Relaxed structures: BaCuZn2

A uniaxial stress strained BaCuZn2 along [100]. Positive strain is tensile. Indices refer to the conventional cell of the ordered crystal (Cmcm). The atoms and the rest of the lattice relaxed, so that the only stress is the imposed one.

BaCuZn2 (Cmcm), relaxed in PBEsol (GPAW):
{"group": "Cmcm", "cell": {"a": 4.094, "b": 11.549, "c": 7.427}, "sites": [["Ba", "4c", 0, 0.0382, 0.75], ["Cu", "4c", 0, 0.2322, 0.25], ["Zn", "8f", 0, 0.3089, 0.5651]]}

BaCuZn2 (Cmcm), -0.75% uniaxial strain along [100], relaxed in r2SCAN (VASP):
{"group": "Cmcm", "cell": {"a": 4.089, "b": 11.776, "c": 7.53}, "sites": [["Ba", "4c", 0, 0.0348, 0.75], ["Cu", "4c", 0, 0.2339, 0.25], ["Zn", "8f", 0, 0.3054, 0.5655]]}

BaCuZn2 (Cmcm), -0.75% uniaxial strain along [100], relaxed in PBEsol (GPAW):
{"group": "Cmcm", "cell": {"a": 4.064, "b": 11.569, "c": 7.456}, "sites": [["Ba", "4c", 0, 0.0378, 0.75], ["Cu", "4c", 0, 0.2326, 0.25], ["Zn", "8f", 0, 0.309, 0.5646]]}

BaCuZn2 (Cmcm), +0.75% uniaxial strain along [100], relaxed in r2SCAN (VASP):
{"group": "Cmcm", "cell": {"a": 4.151, "b": 11.73, "c": 7.481}, "sites": [["Ba", "4c", 0, 0.0356, 0.75], ["Cu", "4c", 0, 0.233, 0.25], ["Zn", "8f", 0, 0.3053, 0.5661]]}

BaCuZn2 (Cmcm), +0.75% uniaxial strain along [100], relaxed in PBEsol (GPAW):
{"group": "Cmcm", "cell": {"a": 4.125, "b": 11.525, "c": 7.399}, "sites": [["Ba", "4c", 0, 0.0387, 0.75], ["Cu", "4c", 0, 0.2317, 0.25], ["Zn", "8f", 0, 0.3089, 0.5655]]}

BaCuZn2 (Cmcm), +1.5% uniaxial strain along [100], relaxed in r2SCAN (VASP):
{"group": "Cmcm", "cell": {"a": 4.182, "b": 11.71, "c": 7.452}, "sites": [["Ba", "4c", 0, 0.0361, 0.75], ["Cu", "4c", 0, 0.2326, 0.25], ["Zn", "8f", 0, 0.3053, 0.5665]]}

BaCuZn2 (Cmcm), +1.5% uniaxial strain along [100], relaxed in PBEsol (GPAW):
{"group": "Cmcm", "cell": {"a": 4.156, "b": 11.5, "c": 7.369}, "sites": [["Ba", "4c", 0, 0.0391, 0.75], ["Cu", "4c", 0, 0.2312, 0.25], ["Zn", "8f", 0, 0.3089, 0.5659]]}

BaCuZn2 (Cmcm), +1.5% uniaxial strain along [100], other dimensions held, relaxed in r2SCAN (VASP):
{"group": "Cmcm", "cell": {"a": 4.182, "b": 11.757, "c": 7.506}, "sites": [["Ba", "4c", 0, 0.0357, 0.75], ["Cu", "4c", 0, 0.2333, 0.25], ["Zn", "8f", 0, 0.3048, 0.5664]]}

BaCuZn2 (Cmcm), +1.5% uniaxial strain along [100], other dimensions held, relaxed in PBEsol (GPAW):
{"group": "Cmcm", "cell": {"a": 4.156, "b": 11.55, "c": 7.427}, "sites": [["Ba", "4c", 0, 0.0385, 0.75], ["Cu", "4c", 0, 0.2321, 0.25], ["Zn", "8f", 0, 0.3079, 0.566]]}
